Relaxed structures: CuInF2Cl2

In CuInF2Cl2, every In atom was replaced by Sc or Ga. Each began in the structure of CuInF2Cl2, and the atoms and the lattice relaxed within its symmetry.

CuInF2Cl2 (P4mm), unstable to distortion according to a learned potential, relaxed in PBE+D3(BJ) (VASP):
{"group": "P4mm", "cell": {"a": 3.626, "c": 7.711}, "sites": [["Cl", "1a", 0, 0, 0.3084], ["Cl", "1b", 0.5, 0.5, 0.6312], ["Cu", "1b", 0.5, 0.5, 0.3188], ["F", "2c", 0, 0.5, 0.959], ["In", "1a", 0, 0, 0.8235]]}

CuGaF2Cl2 (P4mm), unstable to distortion according to a learned potential, relaxed in PBE+D3(BJ) (VASP) (doubtful):
{"group": "P4mm", "cell": {"a": 3.456, "c": 8.022}, "sites": [["Cl", "1a", 0, 0, 0.2983], ["Cl", "1b", 0.5, 0.5, 0.6376], ["Cu", "1b", 0.5, 0.5, 0.3429], ["F", "2c", 0, 0.5, 0.9424], ["Ga", "1a", 0, 0, 0.8363]]}

CuGaF2Cl2 (P4mm), held on the lattice of CuInF2Cl2, relaxed in PBE+D3(BJ) (VASP) (doubtful):
{"group": "P4mm", "cell": {"a": 3.626, "c": 7.712}, "sites": [["Cl", "1a", 0, 0, 0.2929], ["Cl", "1b", 0.5, 0.5, 0.6321], ["Cu", "1b", 0.5, 0.5, 0.3376], ["F", "2c", 0, 0.5, 0.9432], ["Ga", "1a", 0, 0, 0.8511]]}
